Co2IrNi2Al5 (Amm2)

Co2IrNi2Al5 was derived from Co2PtNi2Al5 (Amm2; itself made from NiAl by substitution) by replacing Pt by Ir.

How was it computed?
Structure relaxed by PBEsol in the program VASP. Relaxed separately: the machine-learned potential PET-OMat-S.

Computing times, on virtual CPUs of a shared Intel Xeon server
Method | k-points | One run
PBEsol (VASP) | 11×8×8 | not given
MS1 (VASP) | 11×8×8 | not given
r2SCAN (GPAW) | 11×8×8 | 14 min on 8 CPUs
PET-OMat-S | n/a | under 1 s on 1 CPU
One run is the wall time to compute the 10-atom cell from scratch, at fixed geometry with those k-points, plus any analysis of its bands, orbitals and charges, which differs between methods.

The properties listed below are for a state with no moment on Co or Ni. The density of states is a broadened average over interpolated bands, and can be 20% or more from the value at the Fermi level itself.

What does the calculation predict?
Formation energy (eV/atom): PBEsol gives −0.693, PET-OMat-S gives −0.675
Volume per atom (Å³): PBEsol gives 11.97, PET-OMat-S gives 12.29
Density of states at E_F (states/eV per atom): PBEsol gives 0.52

It has no band gap in PBEsol, and the states at the Fermi level are mainly Co d and Ni d.

What is known of its stability?
At 0 K, PET-OMat-S finds almost no stiffness against one strain.

Where are the atoms?
Orthorhombic, Amm2 (No. 38), with a = 2.862 Å, b = 4.094 Å, c = 20.433 Å
Al 2b (1/2, 0, 0.8990), 2b (1/2, 0, 0.2991), 2b (1/2, 0, 0.7048), 2b (1/2, 0, 0.1019), 2b (1/2, 0, 0.4954)
Co 2a (0, 0, 0.8007), 2a (0, 0, 0.2017)
Ni 2a (0, 0, 0.0005), 2a (0, 0, 0.3967)
Ir 2a (0, 0, 0.6003)